Relaxed structures: MgS

The amount of As in MgS was varied, by putting it in place of one S atom in cells of 54, 32 and 16 atoms. In each cell the atoms and the lattice relaxed.

MgS (Fm-3m), relaxed in r2SCAN (our DFT code):
{"group": "Fm-3m", "cell": {"a": 5.203}, "sites": [["Mg", "4a", 0, 0, 0], ["S", "4b", 0, 0, 0.5]]}

MgS (Fm-3m), relaxed in vdW-DF-cx (VASP):
{"group": "Fm-3m", "cell": {"a": 5.196}, "sites": [["Mg", "4a", 0, 0, 0], ["S", "4b", 0, 0, 0.5]]}

MgS (Fm-3m), relaxed in r2SCAN+D4 (our DFT code):
{"group": "Fm-3m", "cell": {"a": 5.183}, "sites": [["Mg", "4a", 0, 0, 0], ["S", "4b", 0, 0, 0.5]]}

As substituting for S in MgS (Fm-3m), 3.7% As, spin-polarized, relaxed in r2SCAN (our DFT code):
{"group": "Fm-3m", "cell": {"a": 15.652}, "sites": [["As", "4b", 0, 0, 0.5], ["Mg", "4a", 0, 0, 0], ["Mg", "24e", 0, 0, 0.3298], ["Mg", "32f", 0.1667, 0.1667, 0.3333], ["Mg", "48h", 0, 0.1669, 0.1669], ["S", "24e", 0, 0, 0.166], ["S", "32f", 0.1666, 0.1666, 0.1666], ["S", "48i", 0, 0.1675, 0.3325]]}

As substituting for S in MgS (Fm-3m), 3.7% As, spin-polarized, relaxed in PBE (our DFT code):
{"group": "Fm-3m", "cell": {"a": 15.733}, "sites": [["As", "4b", 0, 0, 0.5], ["Mg", "4a", 0, 0, 0], ["Mg", "24e", 0, 0, 0.3296], ["Mg", "32f", 0.1667, 0.1667, 0.3333], ["Mg", "48h", 0, 0.1669, 0.1669], ["S", "24e", 0, 0, 0.166], ["S", "32f", 0.1666, 0.1666, 0.1666], ["S", "48i", 0, 0.1675, 0.3325]]}

As substituting for S in MgS (Fm-3m), 3.7% As, spin-polarized, relaxed in vdW-DF-cx (VASP):
{"group": "Fm-3m", "cell": {"a": 15.633}, "sites": [["As", "4b", 0, 0, 0.5], ["Mg", "4a", 0, 0, 0], ["Mg", "24e", 0, 0, 0.3296], ["Mg", "32f", 0.1666, 0.1666, 0.3334], ["Mg", "48h", 0, 0.1669, 0.1669], ["S", "24e", 0, 0, 0.1659], ["S", "32f", 0.1666, 0.1666, 0.1666], ["S", "48i", 0, 0.1675, 0.3325]]}

As substituting for S in MgS (Fm-3m), 3.7% As, spin-polarized, relaxed in r2SCAN+D4 (our DFT code):
{"group": "Fm-3m", "cell": {"a": 15.592}, "sites": [["As", "4b", 0, 0, 0.5], ["Mg", "4a", 0, 0, 0], ["Mg", "24e", 0, 0, 0.3297], ["Mg", "32f", 0.1667, 0.1667, 0.3333], ["Mg", "48h", 0, 0.1669, 0.1669], ["S", "24e", 0, 0, 0.166], ["S", "32f", 0.1666, 0.1666, 0.1666], ["S", "48i", 0, 0.1675, 0.3325]]}

As substituting for S in MgS (Fm-3m), 6.25% As, relaxed in r2SCAN (our DFT code):
{"group": "Im-3m", "cell": {"a": 10.451}, "sites": [["As", "2a", 0, 0, 0], ["Mg", "8c", 0.25, 0.25, 0.25], ["Mg", "12d", 0, 0.25, 0.5], ["Mg", "12e", 0, 0, 0.2541], ["S", "6b", 0, 0, 0.5], ["S", "24h", 0, 0.2515, 0.2515]]}

As substituting for S in MgS (Fm-3m), 6.25% As, relaxed in PBE (our DFT code):
{"group": "Im-3m", "cell": {"a": 10.506}, "sites": [["As", "2a", 0, 0, 0], ["Mg", "8c", 0.25, 0.25, 0.25], ["Mg", "12d", 0, 0.25, 0.5], ["Mg", "12e", 0, 0, 0.2544], ["S", "6b", 0, 0, 0.5], ["S", "24h", 0, 0.2515, 0.2515]]}

As substituting for S in MgS (Fm-3m), 6.25% As, relaxed in vdW-DF-cx (VASP):
{"group": "Im-3m", "cell": {"a": 10.439}, "sites": [["As", "2a", 0, 0, 0], ["Mg", "8c", 0.25, 0.25, 0.25], ["Mg", "12d", 0, 0.25, 0.5], ["Mg", "12e", 0, 0, 0.2544], ["S", "6b", 0, 0, 0.5], ["S", "24h", 0, 0.2514, 0.2514]]}

As substituting for S in MgS (Fm-3m), 6.25% As, relaxed in r2SCAN+D4 (our DFT code):
{"group": "Im-3m", "cell": {"a": 10.412}, "sites": [["As", "2a", 0, 0, 0], ["Mg", "8c", 0.25, 0.25, 0.25], ["Mg", "12d", 0, 0.25, 0.5], ["Mg", "12e", 0, 0, 0.2541], ["S", "6b", 0, 0, 0.5], ["S", "24h", 0, 0.2514, 0.2514]]}

As substituting for S in MgS (Fm-3m), 12.5% As, spin-polarized, relaxed in r2SCAN (our DFT code):
{"group": "Fm-3m", "cell": {"a": 10.493}, "sites": [["As", "4b", 0, 0, 0.5], ["Mg", "8c", 0.25, 0.25, 0.25], ["Mg", "24e", 0, 0, 0.2466], ["S", "4a", 0, 0, 0], ["S", "24d", 0, 0.25, 0.25]]}

As substituting for S in MgS (Fm-3m), 12.5% As, spin-polarized, relaxed in PBE (our DFT code):
{"group": "Fm-3m", "cell": {"a": 10.548}, "sites": [["As", "4b", 0, 0, 0.5], ["Mg", "8c", 0.25, 0.25, 0.25], ["Mg", "24e", 0, 0, 0.2465], ["S", "4a", 0, 0, 0], ["S", "24d", 0, 0.25, 0.25]]}

As substituting for S in MgS (Fm-3m), 12.5% As, spin-polarized, relaxed in vdW-DF-cx (VASP):
{"group": "Fm-3m", "cell": {"a": 10.479}, "sites": [["As", "4b", 0, 0, 0.5], ["Mg", "8c", 0.25, 0.25, 0.25], ["Mg", "24e", 0, 0, 0.2465], ["S", "4a", 0, 0, 0], ["S", "24d", 0, 0.25, 0.25]]}

As substituting for S in MgS (Fm-3m), 12.5% As, spin-polarized, relaxed in r2SCAN+D4 (our DFT code):
{"group": "Fm-3m", "cell": {"a": 10.453}, "sites": [["As", "4b", 0, 0, 0.5], ["Mg", "8c", 0.25, 0.25, 0.25], ["Mg", "24e", 0, 0, 0.2466], ["S", "4a", 0, 0, 0], ["S", "24d", 0, 0.25, 0.25]]}
